Relaxed structures: Cd2SnO4

In Cd2SnO4, one Cd atom in 8 was replaced by Li, Tl or Pb. All runs used one cell of 28 atoms, in which the atoms and the lattice relaxed.

Li substituting for Cd in Cd2SnO4 (Pbam), 1 in 8, spin-polarized, relaxed in r2SCAN:
28
Lattice="0 0 6.3631 5.5467 -0.0027 3.1816 -0.0048 9.8967 0" pbc="T T T"
Sn 0.009 0.016 1.593
O 1.994 3.013 1.6
Sn 2.769 4.922 1.594
O 0.75 7.989 1.598
O 1.314 0.443 3.182
Cd 3.201 1.886 3.182
Cd 0.335 3.156 3.182
O 4.072 4.481 3.182
O 1.453 5.323 3.182
Cd 5.226 6.624 3.182
Cd 2.453 8.176 3.182
O 4.235 9.542 3.182
Sn 0.009 0.016 4.77
O 4.793 1.93 4.775
O 1.994 3.013 4.763
Sn 2.769 4.922 4.769
O 3.53 6.838 4.761
O 0.75 7.989 4.765
O 1.316 0.354 6.363
Cd 3.043 1.76 6.363
Li 0.263 3.32 6.363
O 4.072 4.519 6.363
O 1.478 5.316 6.363
Cd 5.213 6.684 6.363
Cd 2.436 8.129 6.363
O 4.243 9.495 6.363
O 4.793 1.93 7.951
O 3.53 6.838 7.965

Li substituting for Cd in Cd2SnO4 (Pbam), 1 in 8, spin-polarized, relaxed in PBEsol:
28
Lattice="0 0 6.3645 5.5338 -0.0029 3.1822 -0.0052 9.8775 0" pbc="T T T"
Sn 0.007 0.019 1.594
O 1.993 2.992 1.599
Sn 2.761 4.911 1.594
O 0.743 7.958 1.597
O 1.327 0.422 3.182
Cd 3.195 1.873 3.182
Cd 0.34 3.152 3.182
O 4.075 4.488 3.182
O 1.433 5.298 3.182
Cd 5.21 6.608 3.182
Cd 2.443 8.164 3.182
O 4.212 9.536 3.182
Sn 0.007 0.019 4.77
O 4.786 1.941 4.78
O 1.993 2.992 4.766
Sn 2.761 4.911 4.77
O 3.515 6.842 4.761
O 0.743 7.958 4.767
O 1.328 0.344 6.364
Cd 3.049 1.758 6.364
Li 0.27 3.316 6.364
O 4.078 4.531 6.364
O 1.457 5.285 6.364
Cd 5.195 6.671 6.364
Cd 2.426 8.115 6.364
O 4.219 9.484 6.364
O 4.786 1.941 7.949
O 3.515 6.842 7.968

Li substituting for Cd in Cd2SnO4 (Pbam), 1 in 8, spin-polarized, relaxed in r2SCAN+rVV10:
28
Lattice="0 0 6.3454 5.5345 -0.0049 3.1727 -0.0088 9.8345 0" pbc="T T T"
Sn 0.011 0.018 1.588
O 1.983 2.986 1.591
Sn 2.759 4.889 1.589
O 0.745 7.933 1.594
O 1.314 0.443 3.173
Cd 3.191 1.869 3.173
Cd 0.337 3.14 3.173
O 4.062 4.446 3.173
O 1.446 5.292 3.173
Cd 5.208 6.578 3.173
Cd 2.441 8.124 3.173
O 4.22 9.479 3.173
O 3.52 6.801 4.747
Sn 0.011 0.018 4.758
O 4.787 1.928 4.755
O 1.983 2.986 4.754
Sn 2.759 4.889 4.756
O 0.745 7.933 4.752
O 1.318 0.353 6.345
Cd 3.046 1.749 6.345
Li 0.261 3.274 6.345
O 4.061 4.487 6.345
O 1.471 5.286 6.345
Cd 5.194 6.64 6.345
Cd 2.425 8.076 6.345
O 4.229 9.437 6.345
O 4.787 1.928 7.936
O 3.52 6.801 7.943

Tl substituting for Cd in Cd2SnO4 (Pbam), 1 in 8, relaxed in r2SCAN:
28
Lattice="0 0 6.4234 5.6155 0.0019 3.2117 0.0034 10.0233 0" pbc="T T T"
O 2.083 3.101 1.635
O 0.765 8.092 1.605
O 1.311 0.379 3.212
Cd 3.126 1.722 3.212
Cd 0.334 3.26 3.212
O 4.124 4.678 3.212
O 1.494 5.422 3.212
Cd 5.277 6.814 3.212
Cd 2.473 8.249 3.212
O 4.304 9.617 3.212
O 4.844 1.89 4.847
O 2.083 3.101 4.788
Sn 2.812 5.044 4.819
O 3.571 6.951 4.82
O 0.765 8.092 4.819
Sn 5.616 9.994 4.822
O 1.304 0.395 6.423
Cd 3.136 1.747 6.423
Tl 0.32 3.235 6.423
O 4.121 4.62 6.423
O 1.513 5.457 6.423
Cd 5.281 6.785 6.423
Cd 2.475 8.252 6.423
O 4.305 9.598 6.423
O 4.844 1.89 8
Sn 2.812 5.044 8.028
O 3.571 6.951 8.027
Sn 5.616 9.994 8.025

Tl substituting for Cd in Cd2SnO4 (Pbam), 1 in 8, relaxed in PBEsol:
28
Lattice="0 0 6.4257 5.5964 0.0016 3.2129 0.0029 10.0167 0" pbc="T T T"
O 2.074 3.083 1.625
O 0.755 8.075 1.605
O 1.319 0.365 3.213
Cd 3.111 1.718 3.213
Cd 0.334 3.264 3.213
O 4.131 4.673 3.213
O 1.476 5.393 3.213
Cd 5.257 6.807 3.213
Cd 2.463 8.247 3.213
O 4.271 9.632 3.213
O 4.841 1.915 4.838
O 2.074 3.083 4.801
Sn 2.803 5.036 4.821
O 3.551 6.956 4.823
O 0.755 8.075 4.821
Sn 5.597 9.991 4.822
O 1.314 0.388 6.426
Cd 3.137 1.742 6.426
Tl 0.33 3.23 6.426
O 4.122 4.632 6.426
O 1.479 5.414 6.426
Cd 5.264 6.776 6.426
Cd 2.467 8.254 6.426
O 4.27 9.627 6.426
O 4.841 1.915 8.013
Sn 2.803 5.036 8.031
O 3.551 6.956 8.029
Sn 5.597 9.991 8.03

Tl substituting for Cd in Cd2SnO4 (Pbam), 1 in 8, relaxed in r2SCAN+rVV10:
28
Lattice="0 0 6.4057 5.6045 0.0021 3.2028 0.0038 9.9597 0" pbc="T T T"
O 2.079 3.074 1.629
O 0.765 8.033 1.601
O 1.309 0.381 3.203
Cd 3.125 1.712 3.203
Cd 0.337 3.239 3.203
O 4.117 4.644 3.203
O 1.49 5.389 3.203
Cd 5.263 6.771 3.203
Cd 2.465 8.198 3.203
O 4.295 9.553 3.203
O 4.836 1.887 4.833
O 2.079 3.074 4.776
Sn 2.806 5.011 4.806
O 3.565 6.914 4.807
O 0.765 8.033 4.805
Sn 5.605 9.931 4.809
O 1.303 0.395 6.406
Cd 3.134 1.736 6.406
Tl 0.324 3.216 6.406
O 4.114 4.587 6.406
O 1.508 5.425 6.406
Cd 5.268 6.741 6.406
Cd 2.467 8.201 6.406
O 4.295 9.537 6.406
O 4.836 1.887 7.979
Sn 2.806 5.011 8.006
O 3.565 6.914 8.005
Sn 5.605 9.931 8.003

Pb substituting for Cd in Cd2SnO4 (Pbam), 1 in 8, relaxed in r2SCAN:
28
Lattice="0 0 6.4381 5.6438 0.0053 3.2191 0.0096 10.0272 0" pbc="T T T"
O 0.778 8.094 1.6
O 2.152 3.114 1.681
O 1.309 0.366 3.219
Cd 3.138 1.702 3.219
Cd 0.356 3.251 3.219
O 4.13 4.756 3.219
O 1.493 5.442 3.219
Cd 5.304 6.83 3.219
Cd 2.484 8.247 3.219
O 4.33 9.611 3.219
O 2.152 3.114 4.757
Sn 2.835 5.064 4.825
O 3.595 6.973 4.833
O 0.778 8.094 4.838
Sn 5.636 9.985 4.839
O 4.839 1.849 4.899
O 1.281 0.426 6.438
Cd 3.146 1.749 6.438
Pb 0.309 3.227 6.438
O 4.157 4.626 6.438
O 1.565 5.505 6.438
Cd 5.304 6.799 6.438
Cd 2.484 8.245 6.438
O 4.341 9.544 6.438
O 4.839 1.849 7.977
O 3.595 6.973 8.043
Sn 5.636 9.985 8.037
Sn 2.835 5.064 8.051

Pb substituting for Cd in Cd2SnO4 (Pbam), 1 in 8, relaxed in PBEsol:
28
Lattice="0 0 6.4409 5.6258 0.0072 3.2205 0.013 10.0146 0" pbc="T T T"
O 0.772 8.07 1.599
O 2.149 3.097 1.68
O 1.321 0.347 3.22
Cd 3.132 1.704 3.22
Cd 0.356 3.254 3.22
O 4.139 4.758 3.22
O 1.476 5.417 3.22
Cd 5.287 6.821 3.22
Cd 2.477 8.243 3.22
O 4.303 9.623 3.22
O 2.149 3.097 4.76
Sn 2.829 5.059 4.827
O 3.579 6.979 4.834
O 0.772 8.07 4.842
Sn 5.621 9.976 4.842
O 4.83 1.866 4.906
O 1.289 0.417 6.441
Cd 3.142 1.736 6.441
Pb 0.323 3.218 6.441
O 4.159 4.639 6.441
O 1.543 5.477 6.441
Cd 5.288 6.79 6.441
Cd 2.474 8.24 6.441
O 4.313 9.55 6.441
O 4.83 1.866 7.975
O 3.579 6.979 8.047
Sn 5.621 9.976 8.04
Sn 2.829 5.059 8.055

Pb substituting for Cd in Cd2SnO4 (Pbam), 1 in 8, relaxed in r2SCAN+rVV10:
28
Lattice="0 0 6.4195 5.633 0.0062 3.2098 0.0112 9.9641 0" pbc="T T T"
O 0.778 8.035 1.597
O 2.15 3.087 1.676
O 1.308 0.367 3.21
Cd 3.138 1.691 3.21
Cd 0.359 3.229 3.21
O 4.123 4.723 3.21
O 1.489 5.408 3.21
Cd 5.292 6.788 3.21
Cd 2.477 8.196 3.21
O 4.322 9.549 3.21
O 2.15 3.087 4.743
Sn 2.83 5.033 4.812
O 3.59 6.937 4.818
O 0.778 8.035 4.823
Sn 5.627 9.923 4.826
O 4.832 1.847 4.885
O 1.281 0.423 6.42
Cd 3.141 1.737 6.42
Pb 0.311 3.209 6.42
O 4.151 4.594 6.42
O 1.563 5.479 6.42
Cd 5.291 6.755 6.42
Cd 2.476 8.195 6.42
O 4.33 9.486 6.42
O 4.832 1.847 7.954
Sn 2.83 5.033 8.027
O 3.59 6.937 8.021
Sn 5.627 9.923 8.013
